Relaxed structures: Si12BiGe11

A second Bi atom was put on Ge sites at different distances from the first, in Bi-doped SiGe. All runs used one cell of 24 atoms, in which the atoms and the lattice relaxed.

Si12BiGe11 (P1), relaxed in PBEsol:
24
Lattice="4.8616 1.9716 0.002 -4.8513 5.8893 -0.0066 0.0069 -1.9737 14.6104" pbc="T T T"
Si -0.035 3.954 1.735
Si 0.109 -0.04 1.833
Ge 0.06 1.981 3.12
Ge 0.01 5.862 3.18
Ge -1.733 1.953 4.869
Si 1.739 1.977 4.875
Si -3.123 3.906 4.886
Ge -1.768 5.888 4.908
Ge 0.042 1.963 6.602
Ge 0.043 5.886 6.621
Ge 0.054 0.004 8.051
Ge 0.041 3.918 8.052
Si 1.816 0.013 9.739
Si 3.163 1.964 9.748
Si -1.741 3.92 9.718
Si 1.807 3.912 9.733
Ge 0.016 3.893 11.399
Ge 0.071 0.014 11.453
Si 0.128 5.857 12.747
Si -0.027 1.983 12.844
Bi 3.03 0.031 14.598
Ge -1.7 1.941 14.594
Si 1.504 2.207 14.595
Si -3.288 3.71 14.591

Si6BiGe5 (P1), close pair, relaxed in PBEsol:
24
Lattice="4.9505 1.9923 -0.0007 -4.9189 5.897 0.0017 -0.0107 -1.9704 14.7848" pbc="T T T"
Si 0.041 -0.005 1.923
Si 0.058 3.94 1.923
Ge 0.068 1.967 3.28
Ge 0.084 5.911 3.28
Ge -1.749 1.958 5.007
Si 1.809 1.981 4.999
Si -3.126 3.933 5
Ge -1.733 5.902 5.007
Ge 0.08 1.969 6.705
Ge 0.095 5.913 6.706
Ge 0.072 -0.003 8.138
Ge 0.087 3.941 8.139
Si 1.869 0.009 9.797
Si 3.218 1.979 9.791
Si -1.717 3.931 9.792
Si 1.885 3.954 9.798
Ge 0.06 -0.007 11.475
Ge 0.076 3.938 11.475
Si 0.043 1.967 12.836
Si 0.057 5.912 12.837
Bi 3.081 0.033 14.774
Bi -1.852 1.987 14.775
Si 1.329 2.014 14.771
Si -3.608 3.964 14.772

Si6BiGe5 (P1), middle pair, relaxed in PBEsol:
24
Lattice="4.9028 1.9679 -0.0113 -4.9393 5.9938 0.0186 -0.03 -1.9769 14.6965" pbc="T T T"
Si 0.114 -0.097 1.744
Si -0.007 4.035 1.707
Ge 0.27 1.967 2.931
Ge -0.127 5.957 3.169
Bi -1.8 2.078 4.821
Si 1.633 1.85 4.919
Si -3.426 4.189 4.958
Ge -1.856 5.973 4.957
Ge -0.112 6.005 6.737
Ge 0.121 1.979 6.79
Ge -0.003 -0.002 8.202
Ge -0.001 4.003 8.151
Si 1.814 0.001 9.848
Si -1.811 3.996 9.821
Si 1.778 3.972 9.839
Si 3.131 1.997 9.874
Ge -0.039 3.969 11.483
Ge 0.053 0.025 11.56
Si 0.064 5.936 12.83
Si -0.048 2.04 12.911
Bi 2.987 0.011 14.627
Ge -1.731 1.992 14.653
Si 1.511 2.258 14.653
Si -3.371 3.731 14.652

Si6BiGe5 (P1), far pair, relaxed in PBEsol:
24
Lattice="4.8873 1.9836 0.0091 -4.8986 5.9786 -0.0166 0.0359 -2.0045 14.7767" pbc="T T T"
Si 1.528 4.232 -0.001
Si -0.05 4.02 1.723
Si 0.15 -0.045 1.822
Ge 0.103 2.014 3.073
Ge -0.08 5.946 3.148
Ge -1.737 2.035 4.768
Si 1.771 2.046 4.849
Si -3.219 3.929 4.804
Ge -1.884 5.944 4.865
Ge 0.021 2.208 6.512
Ge -0.028 5.764 6.532
Bi 0.117 0.013 8.115
Ge 0.029 3.977 8.198
Si -1.728 3.936 9.91
Si 1.8 3.947 9.911
Si 1.957 -0.023 10.131
Si 3.148 1.998 10.106
Ge 0.025 3.92 11.58
Ge 0.114 -0.003 11.712
Si 0.162 5.889 12.931
Si 0.013 2.018 13.038
Si -3.264 3.743 14.748
Bi 3.073 0.016 14.776
Ge -1.689 1.963 14.756

SiGe (P1), relaxed in PBEsol:
24
Lattice="4.7806 1.9583 0.0003 -4.7785 5.8697 -0.0003 0.0004 -1.957 14.4427" pbc="T T T"
Si 0.009 0 1.673
Si 0.01 3.914 1.673
Ge 0.014 1.957 3.04
Ge 0.015 5.871 3.04
Ge -1.742 1.956 4.788
Si 1.686 1.958 4.785
Si -3.094 3.914 4.785
Ge -1.741 5.87 4.788
Ge 0.016 1.957 6.529
Ge 0.017 5.871 6.529
Ge 0.017 0 7.964
Ge 0.018 3.914 7.964
Si 1.749 0.001 9.669
Si 3.067 1.957 9.669
Si -1.713 3.913 9.668
Si 1.75 3.915 9.669
Ge 0.017 0 11.376
Ge 0.018 3.914 11.376
Si 0.013 1.957 12.746
Si 0.014 5.871 12.746
Ge 3.048 0 14.43
Ge -1.731 1.956 14.429
Si 1.676 1.958 14.431
Si -3.103 3.914 14.431
